Relaxed structures: Y2CuNi3Ge4

In Y2CuNi3Ge4, one Ge atom in 12 (site 2 of 3) was replaced by As or Pb. All runs used one cell of 30 atoms, in which the atoms and the lattice relaxed.

Y2CuNi3Ge4 (P-4m2), relaxed in r2SCAN+SOC:
{"group": "P-4m2", "cell": {"a": 4.063, "c": 9.662}, "sites": [["Cu", "1b", 0.5, 0.5, 0], ["Ge", "1c", 0.5, 0.5, 0.5], ["Ge", "1d", 0, 0, 0.5], ["Ge", "2g", 0, 0.5, 0.8651], ["Ni", "1a", 0, 0, 0], ["Ni", "2g", 0, 0.5, 0.6235], ["Y", "2g", 0, 0.5, 0.2498]]}

Y2CuNi3Ge4 (started in P-4m2), relaxed in HSE06:
{"group": "C222", "cell": {"a": 5.752, "b": 5.762, "c": 9.626}, "sites": [["Cu", "2b", 0, 0.5, 0], ["Ge", "2c", 0, 0.5, 0.5], ["Ge", "2d", 0, 0, 0.5], ["Ge", "4k", 0.25, 0.25, 0.1352], ["Ni", "2a", 0, 0, 0], ["Ni", "4k", 0.25, 0.25, 0.3785], ["Y", "4k", 0.25, 0.25, 0.7507]]}

As substituting for Ge (site 2 of 3) in Y2CuNi3Ge4 (P-4m2), 1 in 12, relaxed in r2SCAN:
{"group": "C222", "cell": {"a": 5.76, "b": 17.306, "c": 9.62}, "sites": [["As", "2d", 0, 0, 0.5], ["Cu", "2b", 0, 0.5, 0], ["Cu", "4g", 0, 0.1648, 0], ["Ge", "2c", 0, 0.5, 0.5], ["Ge", "4h", 0, 0.1699, 0.5], ["Ge", "4h", 0, 0.3323, 0.5], ["Ge", "4k", 0.25, 0.25, 0.8688], ["Ge", "8l", 0.2497, 0.0828, 0.1365], ["Ni", "2a", 0, 0, 0], ["Ni", "4g", 0, 0.3352, 0], ["Ni", "4k", 0.25, 0.25, 0.6268], ["Ni", "8l", 0.2471, 0.0837, 0.3801], ["Y", "4k", 0.25, 0.25, 0.2467], ["Y", "8l", 0.249, 0.4164, 0.749]]}

As substituting for Ge (site 2 of 3) in Y2CuNi3Ge4 (P-4m2), 1 in 12, relaxed in PBEsol:
{"group": "C222", "cell": {"a": 5.725, "b": 17.188, "c": 9.565}, "sites": [["As", "2d", 0, 0, 0.5], ["Cu", "2b", 0, 0.5, 0], ["Cu", "4g", 0, 0.1649, 0], ["Ge", "2c", 0, 0.5, 0.5], ["Ge", "4h", 0, 0.1695, 0.5], ["Ge", "4h", 0, 0.3325, 0.5], ["Ge", "4k", 0.25, 0.25, 0.8688], ["Ge", "8l", 0.2498, 0.0827, 0.1362], ["Ni", "2a", 0, 0, 0], ["Ni", "4g", 0, 0.3351, 0], ["Ni", "4k", 0.25, 0.25, 0.6274], ["Ni", "8l", 0.2471, 0.0836, 0.3787], ["Y", "4k", 0.25, 0.25, 0.2471], ["Y", "8l", 0.2492, 0.4164, 0.749]]}

As substituting for Ge (site 2 of 3) in Y2CuNi3Ge4 (P-4m2), 1 in 12, relaxed in HSE06:
{"group": "C222", "cell": {"a": 5.759, "b": 17.343, "c": 9.592}, "sites": [["As", "2d", 0, 0, 0.5], ["Cu", "2b", 0, 0.5, 0], ["Cu", "4g", 0, 0.1646, 0], ["Ge", "2c", 0, 0.5, 0.5], ["Ge", "4h", 0, 0.1701, 0.5], ["Ge", "4h", 0, 0.332, 0.5], ["Ge", "4k", 0.25, 0.25, 0.8689], ["Ge", "8l", 0.2499, 0.4171, 0.137], ["Ni", "2a", 0, 0, 0], ["Ni", "4g", 0, 0.3352, 0], ["Ni", "4k", 0.25, 0.25, 0.6255], ["Ni", "8l", 0.2467, 0.0837, 0.3828], ["Y", "4k", 0.25, 0.25, 0.246], ["Y", "8l", 0.2495, 0.4166, 0.749]]}

Pb substituting for Ge (site 2 of 3) in Y2CuNi3Ge4 (P-4m2), 1 in 12, relaxed in r2SCAN:
{"group": "C222", "cell": {"a": 5.795, "b": 17.416, "c": 9.72}, "sites": [["Cu", "2b", 0, 0.5, 0], ["Cu", "4g", 0, 0.1676, 0], ["Ge", "2c", 0, 0.5, 0.5], ["Ge", "4h", 0, 0.1692, 0.5], ["Ge", "4h", 0, 0.3298, 0.5], ["Ge", "4k", 0.25, 0.25, 0.8667], ["Ge", "8l", 0.249, 0.0835, 0.1316], ["Ni", "2a", 0, 0, 0], ["Ni", "4g", 0, 0.3328, 0], ["Ni", "4k", 0.25, 0.25, 0.6267], ["Ni", "8l", 0.2334, 0.4104, 0.3703], ["Pb", "2d", 0, 0, 0.5], ["Y", "4k", 0.25, 0.25, 0.2467], ["Y", "8l", 0.2456, 0.4149, 0.7579]]}

Pb substituting for Ge (site 2 of 3) in Y2CuNi3Ge4 (P-4m2), 1 in 12, relaxed in PBEsol:
{"group": "C222", "cell": {"a": 5.758, "b": 17.304, "c": 9.666}, "sites": [["Cu", "2b", 0, 0.5, 0], ["Cu", "4g", 0, 0.1677, 0], ["Ge", "2c", 0, 0.5, 0.5], ["Ge", "4h", 0, 0.169, 0.5], ["Ge", "4h", 0, 0.33, 0.5], ["Ge", "4k", 0.25, 0.25, 0.8668], ["Ge", "8l", 0.2488, 0.0834, 0.1312], ["Ni", "2a", 0, 0, 0], ["Ni", "4g", 0, 0.3327, 0], ["Ni", "4k", 0.25, 0.25, 0.6274], ["Ni", "8l", 0.2335, 0.4105, 0.3692], ["Pb", "2d", 0, 0, 0.5], ["Y", "4k", 0.25, 0.25, 0.2469], ["Y", "8l", 0.2459, 0.4149, 0.7577]]}

Pb substituting for Ge (site 2 of 3) in Y2CuNi3Ge4 (P-4m2), 1 in 12, relaxed in r2SCAN+SOC:
{"group": "C222", "cell": {"a": 5.795, "b": 17.414, "c": 9.715}, "sites": [["Cu", "2b", 0, 0.5, 0], ["Cu", "4g", 0, 0.1674, 0], ["Ge", "2c", 0, 0.5, 0.5], ["Ge", "4h", 0, 0.1693, 0.5], ["Ge", "4h", 0, 0.3298, 0.5], ["Ge", "4k", 0.25, 0.25, 0.8668], ["Ge", "8l", 0.249, 0.0834, 0.1318], ["Ni", "2a", 0, 0, 0], ["Ni", "4g", 0, 0.3329, 0], ["Ni", "4k", 0.25, 0.25, 0.6268], ["Ni", "8l", 0.2337, 0.4104, 0.3706], ["Pb", "2d", 0, 0, 0.5], ["Y", "4k", 0.25, 0.25, 0.2466], ["Y", "8l", 0.2458, 0.4149, 0.7575]]}

Pb substituting for Ge (site 2 of 3) in Y2CuNi3Ge4 (P-4m2), 1 in 12, relaxed in HSE06:
{"group": "C222", "cell": {"a": 5.799, "b": 17.457, "c": 9.687}, "sites": [["Cu", "2b", 0, 0.5, 0], ["Cu", "4g", 0, 0.1675, 0], ["Ge", "2c", 0, 0.5, 0.5], ["Ge", "4h", 0, 0.1691, 0.5], ["Ge", "4h", 0, 0.3298, 0.5], ["Ge", "4k", 0.25, 0.25, 0.8666], ["Ge", "8l", 0.2488, 0.0834, 0.1318], ["Ni", "2a", 0, 0, 0], ["Ni", "4g", 0, 0.3328, 0], ["Ni", "4k", 0.25, 0.25, 0.6251], ["Ni", "8l", 0.2335, 0.4105, 0.3722], ["Pb", "2d", 0, 0, 0.5], ["Y", "4k", 0.25, 0.25, 0.2465], ["Y", "8l", 0.2456, 0.4148, 0.758]]}
